Hexagonal CoAuIn2 from first principles

This crystal was derived from CoAgIn2 (P-6m2; itself made from Ag by substitution) by replacing Ag by Au.

How was it computed?
GPAW relaxed the cell in PBEsol, with GPAW's PBE PAW data sets, plane waves to 650 eV, Gaussian smearing of 0.1 eV. A copy was also relaxed with the machine-learned potential MACE-MPA-0 and r2SCAN+rVV10 (our DFT code).

Computing times, on virtual CPUs of a shared Intel Xeon (Granite Rapids) server
Method | k-points | One run
PBEsol (GPAW) | 14×14×4 | 2.1 min on 4 CPUs
r2SCAN+rVV10 (our DFT code) | 14×14×4 | not given
MACE-MPA-0 | n/a | under 1 s on 1 CPU
One run is the wall time to compute the 4-atom cell from scratch, at fixed geometry with those k-points, plus any analysis of its bands, orbitals and charges, which differs between methods.

A machine-learned potential finds that this structure, once disturbed, distorts and gains at least 79 meV per atom. Bulk CoAuIn2 was computed with parallel spins. At its relaxed geometry under PBEsol, one antiparallel start ends within 15 meV per magnetic atom, so the true order is left open.

Where are the atoms?
The crystal is hexagonal, P-6m2 (No. 187), with a = 3.096 Å, c = 8.456 Å. Its sites are Co 1d (1/3, 2/3, 1/2); Au 1a (0, 0, 0); In 2i (2/3, 1/3, 0.274).

What does the calculation predict?
Property | Method and value
Formation energy (eV/atom) | PBEsol gives 0.115, MACE-MPA-0 gives 0.147
Spin moment per atom (μB) | PBEsol gives 0.13, r2SCAN+rVV10 gives 0.34
Volume per atom (Å³) | PBEsol gives 17.55, MACE-MPA-0 gives 18.67
Bulk modulus (GPa) | MACE-MPA-0 gives 77

It has no band gap in PBEsol, and the states at the Fermi level are mainly Co d. In Quantum ESPRESSO, PBEsol gives a spin moment per atom of 0.21 μB. Local-orbital vdW-DF in the program SIESTA disagrees on the volume per atom, giving 20.00 Å³.

What is known of its stability?
At 0 K, MACE-MPA-0 finds it unstable, with imaginary vibration in a supercell of 64 atoms (down to 51i cm⁻¹). In PBEsol it is unstable against its elements.